Tetragonal TiNb3Ru8 from first principles

TiNb3Ru8 was modelled from TiNb3Co8 (P-4m2; itself made from NbCo2 by substitution) by replacing Co by Ru.

Method
Structure relaxed by PBE in the program VASP. Relaxed separately: the machine-learned potential MACE-MPA-0.

Computing times, on virtual CPUs of a shared server
Method | k-points | One run
PBE (VASP) | 6×6×5 | 2.6 min on 4 CPUs
MACE-MPA-0 | n/a | under 1 s on 1 CPU
One run is the wall time to compute the 12-atom cell from scratch, at fixed geometry with those k-points, plus any analysis of its bands, orbitals and charges, which differs between methods.

A machine-learned potential finds that this structure, once disturbed, distorts and gains at least 43 meV per atom. The density of states is a broadened average over interpolated bands, and can be 20% or more from the value at the Fermi level itself.

Structure
The crystal is tetragonal (P-4m2). Its primitive cell in fractional coordinates:
a, b, c = 5.093, 5.093, 7.195 Å; α, β, γ = 90°, 90°, 90°
Ti 0 0 0
Ru 0 0.2505 0.6252
Ru 0 0.7495 0.6252
Ru 0.2505 0 0.3748
Ru 0.7495 0 0.3748
Ru 0.5 0.7504 0.1254
Ru 0.5 0.2496 0.1254
Ru 0.7504 0.5 0.8746
Ru 0.2496 0.5 0.8746
Nb 0 0.5 0.2494
Nb 0.5 0.5 0.5
Nb 0.5 0 0.7506

Stability
At 0 K, MACE-MPA-0 finds it unstable, with imaginary vibration at the zone centre (down to 73i cm⁻¹).

Properties
Property | PBE | MACE-MPA-0
Formation energy (eV/atom) | −0.064 | −0.058
Volume per atom (Å³) | 15.56 | 15.50
Density of states within 0.4 eV of E_F (states/eV per atom) | 1.22 | n/a

It has no band gap in PBE, and the states at the Fermi level are mainly Ru d.